NbMoRu6 (P4/mmm)

The starting structure is that of NbRu3 (Pm-3m), with 1/2 of the Nb replaced by Mo in one ordered arrangement.

VASP relaxed the cell in r2SCAN, with PBE PAW potentials (Nb_sv, Mo_sv, Ru_pv), a 450 eV cutoff, Gaussian smearing of 0.1 eV. A copy was also relaxed with PBE (GPAW) and the machine-learned potential PET-OMat-S.

Computing times, on virtual CPUs of a shared server
Method | k-points | One run
r2SCAN (VASP) | 9×9×5 | not given
r2SCAN (GPAW) | 9×9×5 | 1.9 min on 8 CPUs
PBE (GPAW) | 9×9×5 | 3.3 min on 2 CPUs
LAK (VASP) | 9×9×5 | not given
PET-OMat-S | n/a | under 1 s on 1 CPU
One run is the wall time to compute the 8-atom cell from scratch, at fixed geometry with those k-points, plus any analysis of its bands, orbitals and charges, which differs between methods.

The density of states is a broadened average over interpolated bands, and can be 20% or more from the value at the Fermi level itself.

Tetragonal, P4/mmm (No. 123), with a = 3.853 Å, c = 7.712 Å
Nb 1b (0, 0, 1/2)
Mo 1a (0, 0, 0)
Ru 4i (0, 1/2, 0.244), 1c (1/2, 1/2, 0), 1d (1/2, 1/2, 1/2)

Formation energy (eV/atom): r2SCAN gives −0.079, PBE gives −0.072, PET-OMat-S gives −0.056
Volume per atom (Å³): r2SCAN gives 14.31, PBE gives 14.47, PET-OMat-S gives 14.56
Bulk modulus (GPa): PET-OMat-S gives 269
Density of states at E_F (states/eV per atom): r2SCAN gives 0.99, PBE gives 1.07
Highest phonon at Γ (cm⁻¹): PET-OMat-S gives 195

It has no band gap in r2SCAN, and the states at the Fermi level are mainly Ru d.

At 0 K, local-orbital PW91 in the program SIESTA finds no imaginary vibration at the zone centre.